Sr3Cd4Si2 (C2/m)

This crystal was built from Sr3Zn4Si2 (C2/m) by replacing Zn by Cd.

The geometry is from r2SCAN (VASP, 520 eV cutoff) under symmetry constraints. Values from PBEsol (VASP) and the machine-learned potential PET-MAD-S 1.6 follow a separate relaxation.

Computing times, on virtual CPUs of a shared Intel Xeon server
Method | k-points | One run
r2SCAN (VASP) | 8×8×4 | not given
r2SCAN (GPAW) | 8×8×4 | 7.1 min on 8 CPUs
PBEsol (VASP) | 8×8×4 | not given
PET-MAD-S 1.6 | n/a | under 1 s on 1 CPU
One run is the wall time to compute the 9-atom cell from scratch, at fixed geometry with those k-points, plus any analysis of its bands, orbitals and charges, which differs between methods.

The density of states is a broadened average over interpolated bands, and can be 20% or more from the value at the Fermi level itself.

The crystal is monoclinic (C2/m). Its primitive cell in extended XYZ format, in Å:
9
Lattice="-2.3175 -5.9859 -0.2763 2.3175 -5.9859 -0.2763 0 2.2714 9.0446" pbc="T T T"
Si 0 -3.054 6.363
Si 0 -6.647 2.129
Cd 0 0.311 3.359
Cd 0 -10.011 5.133
Cd 0 -1.21 8.266
Cd 0 -8.49 0.226
Sr 0 0 0
Sr 0 -3.131 2.963
Sr 0 -6.57 5.529

Property | Method and value
Formation energy (eV/atom) | r2SCAN gives −0.390, PBEsol gives −0.347, PET-MAD-S 1.6 gives −0.378
Volume per atom (Å³) | r2SCAN gives 27.56, PBEsol gives 26.40, PET-MAD-S 1.6 gives 27.50
Bulk modulus (GPa) | PET-MAD-S 1.6 gives 40
Density of states at E_F (states/eV per atom) | r2SCAN gives 0.33, PBEsol gives 0.36

It has no band gap in r2SCAN, and the states at the Fermi level are mainly Cd p and Sr d.

At 0 K, PET-MAD-S 1.6 finds no imaginary vibration in a supercell of 36 atoms.